Relaxed structures: LaAgMgIn4

In LaAgMgIn4, every In atom was replaced by Al, Ga or Cd. Each began in the structure of LaAgMgIn4, and the atoms and the lattice relaxed within its symmetry.

LaAgMgIn4 (P4/mmm), relaxed in LDA (GPAW):
{"group": "P4/mmm", "cell": {"a": 4.743, "c": 7.349}, "sites": [["Ag", "1b", 0, 0, 0.5], ["In", "4i", 0, 0.5, 0.2934], ["La", "1a", 0, 0, 0], ["Mg", "1c", 0.5, 0.5, 0]]}

LaAgMgIn4 (P4/mmm), relaxed in SOGGA (VASP):
{"group": "P4/mmm", "cell": {"a": 4.785, "c": 7.421}, "sites": [["Ag", "1b", 0, 0, 0.5], ["In", "4i", 0, 0.5, 0.2931], ["La", "1a", 0, 0, 0], ["Mg", "1c", 0.5, 0.5, 0]]}

LaAgMgIn4 (P4/mmm), relaxed in r2SCAN+rVV10 (VASP):
{"group": "P4/mmm", "cell": {"a": 4.839, "c": 7.484}, "sites": [["Ag", "1b", 0, 0, 0.5], ["In", "4i", 0, 0.5, 0.2935], ["La", "1a", 0, 0, 0], ["Mg", "1c", 0.5, 0.5, 0]]}

LaAgMgIn4 (P4/mmm), relaxed in HSE12s (our DFT code):
{"group": "P4/mmm", "cell": {"a": 4.889, "c": 7.516}, "sites": [["Ag", "1b", 0, 0, 0.5], ["In", "4i", 0, 0.5, 0.2937], ["La", "1a", 0, 0, 0], ["Mg", "1c", 0.5, 0.5, 0]]}

LaAgMgIn4 (P4/mmm), relaxed in WC (SIESTA):
{"group": "P4/mmm", "cell": {"a": 4.84, "c": 7.462}, "sites": [["Ag", "1b", 0, 0, 0.5], ["In", "4i", 0, 0.5, 0.2922], ["La", "1a", 0, 0, 0], ["Mg", "1c", 0.5, 0.5, 0]]}

LaAgMgAl4 (P4/mmm), relaxed in PBEsol (our DFT code):
{"group": "P4/mmm", "cell": {"a": 4.523, "c": 7.128}, "sites": [["Ag", "1b", 0, 0, 0.5], ["Al", "4i", 0, 0.5, 0.3006], ["La", "1a", 0, 0, 0], ["Mg", "1c", 0.5, 0.5, 0]]}

LaAgMgAl4 (P4/mmm), relaxed in LDA (GPAW):
{"group": "P4/mmm", "cell": {"a": 4.48, "c": 7.08}, "sites": [["Ag", "1b", 0, 0, 0.5], ["Al", "4i", 0, 0.5, 0.301], ["La", "1a", 0, 0, 0], ["Mg", "1c", 0.5, 0.5, 0]]}

LaAgMgAl4 (P4/mmm), relaxed in SOGGA (VASP):
{"group": "P4/mmm", "cell": {"a": 4.505, "c": 7.112}, "sites": [["Ag", "1b", 0, 0, 0.5], ["Al", "4i", 0, 0.5, 0.3006], ["La", "1a", 0, 0, 0], ["Mg", "1c", 0.5, 0.5, 0]]}

LaAgMgAl4 (P4/mmm), relaxed in r2SCAN+rVV10 (VASP):
{"group": "P4/mmm", "cell": {"a": 4.536, "c": 7.16}, "sites": [["Ag", "1b", 0, 0, 0.5], ["Al", "4i", 0, 0.5, 0.3018], ["La", "1a", 0, 0, 0], ["Mg", "1c", 0.5, 0.5, 0]]}

LaAgMgAl4 (P4/mmm), relaxed in HSE06 (our DFT code):
{"group": "P4/mmm", "cell": {"a": 4.556, "c": 7.188}, "sites": [["Ag", "1b", 0, 0, 0.5], ["Al", "4i", 0, 0.5, 0.3015], ["La", "1a", 0, 0, 0], ["Mg", "1c", 0.5, 0.5, 0]]}

LaAgMgAl4 (P4/mmm), relaxed in HSE12s (our DFT code):
{"group": "P4/mmm", "cell": {"a": 4.565, "c": 7.189}, "sites": [["Ag", "1b", 0, 0, 0.5], ["Al", "4i", 0, 0.5, 0.3016], ["La", "1a", 0, 0, 0], ["Mg", "1c", 0.5, 0.5, 0]]}

LaAgMgGa4 (P4/mmm), relaxed in PBEsol (our DFT code):
{"group": "P4/mmm", "cell": {"a": 4.576, "c": 6.911}, "sites": [["Ag", "1b", 0, 0, 0.5], ["Ga", "4i", 0, 0.5, 0.2999], ["La", "1a", 0, 0, 0], ["Mg", "1c", 0.5, 0.5, 0]]}

LaAgMgGa4 (P4/mmm), relaxed in LDA (GPAW):
{"group": "P4/mmm", "cell": {"a": 4.514, "c": 6.865}, "sites": [["Ag", "1b", 0, 0, 0.5], ["Ga", "4i", 0, 0.5, 0.2994], ["La", "1a", 0, 0, 0], ["Mg", "1c", 0.5, 0.5, 0]]}

LaAgMgGa4 (P4/mmm), relaxed in SOGGA (VASP):
{"group": "P4/mmm", "cell": {"a": 4.547, "c": 6.895}, "sites": [["Ag", "1b", 0, 0, 0.5], ["Ga", "4i", 0, 0.5, 0.2999], ["La", "1a", 0, 0, 0], ["Mg", "1c", 0.5, 0.5, 0]]}

LaAgMgGa4 (P4/mmm), relaxed in r2SCAN+rVV10 (VASP):
{"group": "P4/mmm", "cell": {"a": 4.601, "c": 6.926}, "sites": [["Ag", "1b", 0, 0, 0.5], ["Ga", "4i", 0, 0.5, 0.3008], ["La", "1a", 0, 0, 0], ["Mg", "1c", 0.5, 0.5, 0]]}

LaAgMgGa4 (P4/mmm), relaxed in HSE06 (our DFT code):
{"group": "P4/mmm", "cell": {"a": 4.635, "c": 6.986}, "sites": [["Ag", "1b", 0, 0, 0.5], ["Ga", "4i", 0, 0.5, 0.3015], ["La", "1a", 0, 0, 0], ["Mg", "1c", 0.5, 0.5, 0]]}

LaAgMgGa4 (P4/mmm), relaxed in HSE12s (our DFT code):
{"group": "P4/mmm", "cell": {"a": 4.646, "c": 6.995}, "sites": [["Ag", "1b", 0, 0, 0.5], ["Ga", "4i", 0, 0.5, 0.3018], ["La", "1a", 0, 0, 0], ["Mg", "1c", 0.5, 0.5, 0]]}

LaAgMgCd4 (P4/mmm), relaxed in PBEsol (our DFT code):
{"group": "P4/mmm", "cell": {"a": 4.857, "c": 7.187}, "sites": [["Ag", "1b", 0, 0, 0.5], ["Cd", "4i", 0, 0.5, 0.2952], ["La", "1a", 0, 0, 0], ["Mg", "1c", 0.5, 0.5, 0]]}

LaAgMgCd4 (P4/mmm), relaxed in LDA (GPAW):
{"group": "P4/mmm", "cell": {"a": 4.766, "c": 7.132}, "sites": [["Ag", "1b", 0, 0, 0.5], ["Cd", "4i", 0, 0.5, 0.2969], ["La", "1a", 0, 0, 0], ["Mg", "1c", 0.5, 0.5, 0]]}

LaAgMgCd4 (P4/mmm), relaxed in SOGGA (VASP):
{"group": "P4/mmm", "cell": {"a": 4.829, "c": 7.182}, "sites": [["Ag", "1b", 0, 0, 0.5], ["Cd", "4i", 0, 0.5, 0.2954], ["La", "1a", 0, 0, 0], ["Mg", "1c", 0.5, 0.5, 0]]}

LaAgMgCd4 (P4/mmm), relaxed in r2SCAN+rVV10 (VASP):
{"group": "P4/mmm", "cell": {"a": 4.879, "c": 7.262}, "sites": [["Ag", "1b", 0, 0, 0.5], ["Cd", "4i", 0, 0.5, 0.2956], ["La", "1a", 0, 0, 0], ["Mg", "1c", 0.5, 0.5, 0]]}

LaAgMgCd4 (P4/mmm), relaxed in HSE06 (our DFT code):
{"group": "P4/mmm", "cell": {"a": 4.876, "c": 7.528}, "sites": [["Ag", "1b", 0, 0, 0.5], ["Cd", "4i", 0, 0.5, 0.2956], ["La", "1a", 0, 0, 0], ["Mg", "1c", 0.5, 0.5, 0]]}

LaAgMgCd4 (P4/mmm), relaxed in HSE12s (our DFT code):
{"group": "P4/mmm", "cell": {"a": 4.876, "c": 7.583}, "sites": [["Ag", "1b", 0, 0, 0.5], ["Cd", "4i", 0, 0.5, 0.296], ["La", "1a", 0, 0, 0], ["Mg", "1c", 0.5, 0.5, 0]]}

LaAgMgCd4 (P4/mmm), relaxed in WC (SIESTA):
{"group": "P4/mmm", "cell": {"a": 4.845, "c": 7.248}, "sites": [["Ag", "1b", 0, 0, 0.5], ["Cd", "4i", 0, 0.5, 0.2939], ["La", "1a", 0, 0, 0], ["Mg", "1c", 0.5, 0.5, 0]]}

LaAgMgAl4 (P4/mmm), held on the lattice of LaAgMgIn4, relaxed in r2SCAN (our DFT code):
{"group": "P4/mmm", "cell": {"a": 4.865, "c": 7.509}, "sites": [["Ag", "1b", 0, 0, 0.5], ["Al", "4i", 0, 0.5, 0.3064], ["La", "1a", 0, 0, 0], ["Mg", "1c", 0.5, 0.5, 0]]}

LaAgMgAl4 (P4/mmm), held on the lattice of LaAgMgIn4, relaxed in PBEsol (our DFT code):
{"group": "P4/mmm", "cell": {"a": 4.81, "c": 7.442}, "sites": [["Ag", "1b", 0, 0, 0.5], ["Al", "4i", 0, 0.5, 0.3045], ["La", "1a", 0, 0, 0], ["Mg", "1c", 0.5, 0.5, 0]]}

LaAgMgAl4 (P4/mmm), held on the lattice of LaAgMgIn4, relaxed in LDA (GPAW):
{"group": "P4/mmm", "cell": {"a": 4.743, "c": 7.349}, "sites": [["Ag", "1b", 0, 0, 0.5], ["Al", "4i", 0, 0.5, 0.3046], ["La", "1a", 0, 0, 0], ["Mg", "1c", 0.5, 0.5, 0]]}

LaAgMgAl4 (P4/mmm), held on the lattice of LaAgMgIn4, relaxed in SOGGA (VASP):
{"group": "P4/mmm", "cell": {"a": 4.785, "c": 7.421}, "sites": [["Ag", "1b", 0, 0, 0.5], ["Al", "4i", 0, 0.5, 0.3043], ["La", "1a", 0, 0, 0], ["Mg", "1c", 0.5, 0.5, 0]]}

LaAgMgAl4 (P4/mmm), held on the lattice of LaAgMgIn4, relaxed in r2SCAN+rVV10 (VASP):
{"group": "P4/mmm", "cell": {"a": 4.839, "c": 7.484}, "sites": [["Ag", "1b", 0, 0, 0.5], ["Al", "4i", 0, 0.5, 0.3061], ["La", "1a", 0, 0, 0], ["Mg", "1c", 0.5, 0.5, 0]]}

LaAgMgAl4 (P4/mmm), held on the lattice of LaAgMgIn4, relaxed in HSE06 (our DFT code):
{"group": "P4/mmm", "cell": {"a": 4.878, "c": 7.512}, "sites": [["Ag", "1b", 0, 0, 0.5], ["Al", "4i", 0, 0.5, 0.3068], ["La", "1a", 0, 0, 0], ["Mg", "1c", 0.5, 0.5, 0]]}

LaAgMgAl4 (P4/mmm), held on the lattice of LaAgMgIn4, relaxed in HSE12s (our DFT code):
{"group": "P4/mmm", "cell": {"a": 4.889, "c": 7.516}, "sites": [["Ag", "1b", 0, 0, 0.5], ["Al", "4i", 0, 0.5, 0.3068], ["La", "1a", 0, 0, 0], ["Mg", "1c", 0.5, 0.5, 0]]}
